Relaxed structures: Cu2In2SSe3

The amount of As in Cu2In2SSe3 was varied, by putting it in place of one Se atom (site 2 of 2) in cells of 32 and 16 atoms. In each cell the atoms and the lattice relaxed.

Cu2In2SSe3 (C2), relaxed in PBE (Quantum ESPRESSO):
{"group": "C2", "cell": {"a": 12.998, "b": 5.784, "c": 5.789, "beta": 116.37}, "sites": [["Cu", "4c", 0.1178, 0.8648, 0.8511], ["In", "4c", 0.1238, 0.3836, 0.3777], ["S", "2b", 0, 0.651, 0.5], ["Se", "2a", 0, 0.0954, 0], ["Se", "4c", 0.2499, 0.1284, 0.7847]]}

As substituting for Se (site 2 of 2) in Cu2In2SSe3 (C2), 8.33% As, relaxed in PBE (Quantum ESPRESSO):
32
Lattice="-2.5876 5.7674 5.166 2.5876 5.7674 -5.166 -7.9031 0 -10.3611" pbc="T T T"
Cu -4.792 6.554 -13.545
Se -3.923 5.04 -11.829
In -5.946 3.536 -11.007
In -5.942 9.309 -11.033
In -3.302 6.417 -9.656
Se -5.38 2.11 -8.872
Se -5.362 7.895 -8.874
Cu -7.335 6.519 -8.364
S -9.168 7.766 -7.776
S -2.65 4.883 -7.737
Cu -4.507 3.661 -7.187
Cu -4.519 9.442 -7.172
Se -6.488 5.009 -6.643
In -2.092 6.527 -5.808
Se -3.952 2.322 -5.181
As -3.952 8.252 -5.181
In -5.811 6.527 -4.553
Se -1.415 5.009 -3.719
Cu -3.396 3.661 -3.174
Cu -3.384 9.442 -3.19
S -5.253 4.883 -2.624
S 1.265 7.766 -2.585
Cu -0.568 6.519 -1.997
Se -2.523 2.11 -1.49
Se -2.542 7.895 -1.487
In -4.601 6.417 -0.705
Se 0 5.21 0
Se 0 10.968 0
In -1.957 3.536 0.646
In -1.961 9.309 0.672
Se -3.98 5.04 1.468
Cu -3.112 6.554 3.184

As substituting for Se (site 2 of 2) in Cu2In2SSe3 (C2), 16.7% As, relaxed in PBE (Quantum ESPRESSO):
16
Lattice="-3.9269 -2.8847 -5.1578 -6.5386 2.8938 0.0107 2.5984 5.7667 -5.162" pbc="T T T"
Cu -0.79 3.66 -8.321
S -2.633 4.892 -7.768
Cu -4.473 3.687 -7.143
Se -6.478 5.002 -6.626
In -2.082 0.726 -5.777
In -1.984 6.425 -5.839
As -3.926 2.476 -5.166
Se -3.941 8.082 -5.144
In -5.8 0.771 -4.522
In 0.656 3.504 -4.484
Se -7.943 2.107 -3.689
Se -1.386 5.01 -3.672
Cu -3.382 3.655 -3.159
S -5.235 4.874 -2.544
Cu -0.559 0.75 -2.001
Se -2.53 2.123 -1.463
